Relaxed structures: Ru2CoAgAl4

One point defect at a time was put into Ru2CoAgAl4: Al vacancy (14-fold site); Ru-on-Ag antisite. The perfect cell has 32 atoms. Its lattice was held, and the atoms relaxed.

Ru2CoAgAl4 (R-3m), relaxed in r2SCAN:
{"group": "R-3m", "cell": {"a": 4.216, "c": 20.711}, "sites": [["Ag", "3b", 0, 0, 0.5], ["Al", "6c", 0, 0, 0.1171], ["Al", "6c", 0, 0, 0.3692], ["Co", "3a", 0, 0, 0], ["Ru", "6c", 0, 0, 0.2485]]}

Ru2CoAgAl4 (R-3m), relaxed in PBEsol:
{"group": "R-3m", "cell": {"a": 4.207, "c": 20.666}, "sites": [["Ag", "3b", 0, 0, 0.5], ["Al", "6c", 0, 0, 0.1173], ["Al", "6c", 0, 0, 0.3692], ["Co", "3a", 0, 0, 0], ["Ru", "6c", 0, 0, 0.2482]]}

A neutral Al vacancy (14-fold site) in Ru2CoAgAl4 (R-3m), 32-atom cell, relaxed in r2SCAN:
{"group": "R3m", "cell": {"a": 8.432, "c": 20.711}, "sites": [["Ag", "3a", 0, 0, 0.5036], ["Ag", "9b", 0.1681, 0.3361, 0.8327], ["Al", "3a", 0, 0, 0.1161], ["Al", "3a", 0, 0, 0.3697], ["Al", "3a", 0, 0, 0.8805], ["Al", "9b", 0.0003, 0.5002, 0.631], ["Al", "9b", 0.0005, 0.5003, 0.1174], ["Al", "9b", 0.0083, 0.5042, 0.3673], ["Al", "9b", 0.1685, 0.3371, 0.218], ["Co", "3a", 0, 0, 0.9998], ["Co", "9b", 0.0053, 0.5026, 0.0007], ["Ru", "3a", 0, 0, 0.2479], ["Ru", "3a", 0, 0, 0.7511], ["Ru", "9b", 0.0006, 0.5003, 0.7519], ["Ru", "9b", 0.1689, 0.3378, 0.5812]]}

A neutral Al vacancy (14-fold site) in Ru2CoAgAl4 (R-3m), 32-atom cell, relaxed in PBEsol:
{"group": "R3m", "cell": {"a": 8.415, "c": 20.666}, "sites": [["Ag", "3a", 0, 0, 0.0037], ["Ag", "9b", 0.168, 0.336, 0.3327], ["Al", "3a", 0, 0, 0.3801], ["Al", "3a", 0, 0, 0.6163], ["Al", "3a", 0, 0, 0.8697], ["Al", "9b", 0.0004, 0.5002, 0.1309], ["Al", "9b", 0.0005, 0.5002, 0.6177], ["Al", "9b", 0.0087, 0.5043, 0.8673], ["Al", "9b", 0.1687, 0.3374, 0.7179], ["Co", "3a", 0, 0, 0.4997], ["Co", "9b", 0.0055, 0.5027, 0.5007], ["Ru", "3a", 0, 0, 0.2508], ["Ru", "3a", 0, 0, 0.7475], ["Ru", "9b", 0.0006, 0.5003, 0.2523], ["Ru", "9b", 0.1688, 0.3377, 0.0809]]}

A neutral Ru-on-Ag antisite in Ru2CoAgAl4 (R-3m), 32-atom cell, relaxed in r2SCAN:
{"group": "R-3m", "cell": {"a": 8.432, "c": 20.711}, "sites": [["Ag", "9e", 0, 0.5, 0], ["Al", "6c", 0, 0, 0.1264], ["Al", "6c", 0, 0, 0.3828], ["Al", "18h", 0.0009, 0.5005, 0.8695], ["Al", "18h", 0.0139, 0.507, 0.6198], ["Co", "3b", 0, 0, 0.5], ["Co", "9d", 0, 0.5, 0.5], ["Ru", "3a", 0, 0, 0], ["Ru", "6c", 0, 0, 0.2516], ["Ru", "18h", 0.0051, 0.5026, 0.2501]]}

A neutral Ru-on-Ag antisite in Ru2CoAgAl4 (R-3m), 32-atom cell, relaxed in PBEsol:
{"group": "R-3m", "cell": {"a": 8.415, "c": 20.666}, "sites": [["Ag", "9e", 0, 0.5, 0], ["Al", "6c", 0, 0, 0.1265], ["Al", "6c", 0, 0, 0.3824], ["Al", "18h", 0.001, 0.5005, 0.8695], ["Al", "18h", 0.0132, 0.5066, 0.6199], ["Co", "3b", 0, 0, 0.5], ["Co", "9d", 0, 0.5, 0.5], ["Ru", "3a", 0, 0, 0], ["Ru", "6c", 0, 0, 0.2519], ["Ru", "18h", 0.0052, 0.5026, 0.2504]]}
